Hexagonal Eu5AgSn3 from first principles

The starting structure is that of Ce5AgSn3 (P63/mcm), with Ce replaced by Eu.

VASP relaxed the atoms and the lattice in PBE+U, with PBE PAW potentials (Ag, Sn_d, Eu), a 520 eV cutoff, Gaussian smearing of 0.1 eV, U = 6 eV on Eu f and 3×3×4 k-points along the computed cell's own vectors. The spins are collinear and spin–orbit coupling is left out, so no moment has an orbital part. An atom's moment is the part within a sphere round it, so the atoms' moments needn't add up to the cell's. In a test, a search of spin orders like the one below ended with antiparallel spins for three in four known antiferromagnets, and with parallel ones for seven in eight ferromagnets.

Computing times, on virtual CPUs of a shared server
Method | k-points | Work | Runs | Total CPU time
PBE+U (VASP) | 3×3×4 | 1 cell of 18 atoms, relaxed | 8 | 86 h
A total includes any relaxation, mostly from another method's geometry, and further runs for band edges, spin states, other properties or references, whose cells and meshes can differ.

A machine-learned potential finds that the relaxed structure, once disturbed, distorts and gains about 13 meV per atom or more. The PBE+U formation energy is against the pure elements, each relaxed by the same method, and has no fitted corrections. In a test on known compounds, such values lay typically 0.05 eV per atom from measured enthalpies, and over 0.18 in one case of ten. It doesn't show whether the crystal is stable against other compounds.

Net spin moment of the 18-atom cell: PBE+U gives 72.72 μB
Formation energy: PBE+U gives −0.513 eV/atom
Volume: PBE+U gives 33.74 Å³ per atom

In PBE+U the state given has parallel spins, and no gap or one of under 0.1 eV. Its spins started with sizes of 7 μB on Eu. The crystal was first relaxed from a start with parallel spins, and two other patterns of signs were then tried at that geometry. The first state is the one given. The nearest other had antiparallel spins that don't cancel, with a net moment of 58.14 μB for this cell, and lay 3 meV per atom of Eu above it. So small a difference leaves the true order open. The relaxation kept the symmetry of the atoms and their starting spins. Any distortions of under 0.02 Å were then averaged out.

The crystal is hexagonal (P63/mcm). Its 18-atom cell in POSCAR format:
Eu5AgSn3
1.0
10.0042 0 0
-5.0021 8.6639 0
0 0 7.006
Ag Sn Eu
2 6 10
Direct
0 0 0
0 0 0.5
0.601 0 0.25
0.399 0 0.75
0 0.601 0.25
0 0.399 0.75
0.399 0.399 0.25
0.601 0.601 0.75
0.267 0 0.25
0.733 0 0.75
0 0.267 0.25
0 0.733 0.75
0.733 0.733 0.25
0.267 0.267 0.75
0.3333 0.6667 0
0.6667 0.3333 0
0.6667 0.3333 0.5
0.3333 0.6667 0.5

Spin moments in μB, in the same order of atoms:
PBE+U: 0.00 0.00 0.04 0.04 0.04 0.04 0.04 0.04 6.77 6.77 6.77 6.77 6.77 6.77 6.75 6.75 6.75 6.75